Sc2Ge2S7 (C2/m)

This crystal was derived from Sc2Ge2O7 (C2/m) by replacing O by S.

We optimised the atoms and lattice with plane-wave r2SCAN in our DFT code, keeping the symmetry. We then ran the hybrid HSE06 (our DFT code) on the result. For comparison we relaxed it with PBEsol (our DFT code).

Computing times, on virtual CPUs of a shared AMD EPYC server
Method | k-points | One run
r2SCAN (our DFT code) | 5×5×6 | 1.8 min on 1 CPU
r2SCAN (VASP) | 5×5×6 | not given
PBEsol (our DFT code) | 5×5×6 | 64 s on 1 CPU
rSCAN (VASP) | 5×5×6 | not given
mTASK (VASP) | 5×5×6 | not given
HSE06 (our DFT code) | 3×3×3 | 60 s on 1 CPU
CAM-B3LYP (our DFT code) | 3×3×3 | 80 s on 1 CPU
One run is the wall time to compute the 11-atom cell from scratch, at fixed geometry with those k-points, plus any analysis of its bands, orbitals and charges, which differs between methods.

A machine-learned potential finds that this structure, once disturbed, distorts and gains at least 62 meV per atom. The formation energy's elemental references include the S8 molecule.

data_Sc2Ge2S7
_symmetry_space_group_name_H-M 'C2/m'
_symmetry_Int_Tables_number 12
_cell_length_a 8.451
_cell_length_b 10.519
_cell_length_c 5.904
_cell_angle_alpha 90
_cell_angle_beta 102.72
_cell_angle_gamma 90
loop_
_atom_site_label
_atom_site_fract_x
_atom_site_fract_y
_atom_site_fract_z
S1 0 0 0.5
S2 0.5884 0 0.2563
S3 0.2524 0.1792 0.2129
Sc1 0 0.3064 0
Ge1 0.2356 0 0.4033

Property | r2SCAN | HSE06 | PBEsol
Band gap (eV) | 0.83 | 1.44 | 0.34
Formation energy (eV/atom) | −1.046 | n/a | −0.908
Volume per atom (Å³) | 23.27 | n/a | 22.63
Bulk modulus (GPa) | n/a | n/a | 54
Harmonic-mean electron mass (m_e) | 0.294 | n/a | 0.244
Harmonic-mean hole mass (m_e) | 0.62 | n/a | 0.45

In r2SCAN the gap is indirect; the valence edge is mainly S p; the conduction edge is mainly Ge s, Sc d and S p. CAM-B3LYP typically makes a semiconductor's gap 2.5 eV too wide. The hybrid CAM-B3LYP in our DFT code disagrees on the band gap, giving 4.12 eV.

At 0 K, PBEsol finds it unstable, with imaginary vibration at the zone centre (down to 179i cm⁻¹).